Computed properties of Zr2Cu3Ga (Fmmm)

Zr2Cu3Ga was modelled from Zr2Zn3Ga (Fmmm) by replacing Zn by Cu. Relaxed with r2SCAN (GPAW) in place of r2SCAN (VASP), this cell has proportions that differ by 3%, so its geometry is uncertain.

r2SCAN: meta-GGA DFT (VASP), gave the structure
PBEsol: plane-wave DFT (VASP), relaxed for itself
MACE-MPA-0: machine-learned potential, relaxed for itself

Computing times, on virtual CPUs of a shared Intel Xeon server
Method | k-points | One run
r2SCAN (VASP) | 7×7×7 | not given
r2SCAN (GPAW) | 7×7×7 | 12 min on 8 CPUs
PBEsol (VASP) | 7×7×7 | not given
MACE-MPA-0 | n/a | under 1 s on 1 CPU
One run is the wall time to compute the 12-atom cell from scratch, at fixed geometry with those k-points, plus any analysis of its bands, orbitals and charges, which differs between methods.

The density of states is a broadened average over interpolated bands, and can be 20% or more from the value at the Fermi level itself.

{"space_group": "Fmmm (No. 69)", "abc_angstrom": [5.957, 8.575, 14.842], "angles": [90, 90, 90], "sites": [["Cu", "8i", 0, 0, 0.1666], ["Cu", "16m", 0, 0.2504, 0.0832], ["Ga", "8i", 0, 0, 0.3339], ["Zr", "8f", 0.25, 0.25, 0.25], ["Zr", "8g", 0.2423, 0, 0]]}

Method | Formation energy (eV/atom) | Volume per atom (Å³) | Density of states within 0.4 eV of E_F (states/eV per atom)
r2SCAN | −0.289 | 15.79 | 0.67
PBEsol | −0.299 | 15.27 | 0.56
MACE-MPA-0 | −0.297 | 16.00 | n/a

It has no band gap in r2SCAN, and the states at the Fermi level are mainly Zr d and Cu d. In GPAW, r2SCAN gives a density of states within 0.4 eV of E_F of 0.60 states/eV per atom.

At 0 K, MACE-MPA-0 finds a vibration that is very soft or unstable.